Relaxed structures: ZrSi2O6

Biaxial strain was applied to ZrSi2O6 in the (001) plane. Positive strain is tensile. Indices refer to the conventional cell of the ordered crystal (C222). The atoms and the rest of the lattice relaxed, so that the only stress is the imposed one.

ZrSi2O6 (C222), -2.4% biaxial strain in the (001) plane, relaxed in PBEsol (Quantum ESPRESSO):
{"group": "C222", "cell": {"a": 5.062, "b": 9.671, "c": 6.189}, "sites": [["O", "4h", 0, 0.2211, 0.5], ["O", "8l", 0.2087, 0.3839, 0.1906], ["Si", "4k", 0.25, 0.25, 0.3447], ["Zr", "2b", 0, 0.5, 0]]}

ZrSi2O6 (C222), -1.2% biaxial strain in the (001) plane, relaxed in PBEsol (Quantum ESPRESSO):
{"group": "C222", "cell": {"a": 5.125, "b": 9.79, "c": 6.099}, "sites": [["O", "4h", 0, 0.2223, 0.5], ["O", "8l", 0.2073, 0.3831, 0.1898], ["Si", "4k", 0.25, 0.25, 0.3445], ["Zr", "2b", 0, 0.5, 0]]}

ZrSi2O6 (C222), +1.2% biaxial strain in the (001) plane, relaxed in PBEsol (Quantum ESPRESSO):
{"group": "C222", "cell": {"a": 5.249, "b": 10.028, "c": 5.912}, "sites": [["O", "4h", 0, 0.2239, 0.5], ["O", "8l", 0.2046, 0.3816, 0.1881], ["Si", "4k", 0.25, 0.25, 0.3441], ["Zr", "2b", 0, 0.5, 0]]}

ZrSi2O6 (C222), +2.4% biaxial strain in the (001) plane, relaxed in PBEsol (Quantum ESPRESSO):
{"group": "C222", "cell": {"a": 5.311, "b": 10.147, "c": 5.815}, "sites": [["O", "4h", 0, 0.2244, 0.5], ["O", "8l", 0.2033, 0.3809, 0.1873], ["Si", "4k", 0.25, 0.25, 0.3439], ["Zr", "2b", 0, 0.5, 0]]}

ZrSi2O6 (C222), +2.4% biaxial strain in the (001) plane, other dimensions held, relaxed in PBEsol (Quantum ESPRESSO):
{"group": "C222", "cell": {"a": 5.311, "b": 10.147, "c": 6.006}, "sites": [["O", "4h", 0, 0.2236, 0.5], ["O", "8l", 0.1962, 0.3798, 0.1899], ["Si", "4k", 0.25, 0.25, 0.3457], ["Zr", "2b", 0, 0.5, 0]]}
